Crystal record: MgYRu (Cmcm)

The starting structure is that of Mg2Y (P6_3/mmc), with half of the Mg replaced by Ru in one ordered arrangement.

The geometry is from PBEsol (Quantum ESPRESSO, 40 Ry cutoff) under symmetry constraints. Values from the machine-learned potential PET-OMAD-S follow a separate relaxation.

Computing times, on virtual CPUs of a shared server
Method | k-points | One run
PBEsol (Quantum ESPRESSO) | 6×6×4 | 3.5 min on 8 CPUs
PET-OMAD-S | n/a | under 1 s on 1 CPU
One run is the wall time to compute the 12-atom cell from scratch, at fixed geometry with those k-points, plus any analysis of its bands, orbitals and charges, which differs between methods.

The density of states is a broadened average over interpolated bands, and can be 20% or more from the value at the Fermi level itself.

Property | Method and value
Formation energy (eV/atom) | PBEsol gives −0.082, PET-OMAD-S gives −0.083
Volume per atom (Å³) | PBEsol gives 19.58, PET-OMAD-S gives 19.36
Density of states within 0.4 eV of E_F (states/eV per atom) | PBEsol gives 0.94
Highest phonon at Γ (cm⁻¹) | PET-OMAD-S gives 388

It has no band gap in PBEsol, and the states at the Fermi level are mainly Ru d and Y d.

At 0 K, PBEsol in the program VASP finds a vibration that is very soft or unstable.

The crystal is orthorhombic (Cmcm). Its primitive cell in extended XYZ format, in Å:
12
Lattice="2.9226 -4.5357 0 2.9226 4.5357 0 0 0 8.8638" pbc="T T T"
Mg 1.472 -0.649 2.216
Mg 4.373 -0.649 2.216
Mg 1.472 0.649 6.648
Mg 4.373 0.649 6.648
Y 2.923 -1.687 4.882
Y 2.923 1.687 0.45
Y 2.923 1.687 3.982
Y 2.923 -1.687 8.414
Ru 0 0 4.432
Ru 0 0 0
Ru 2.923 2.948 6.648
Ru 2.923 -2.948 2.216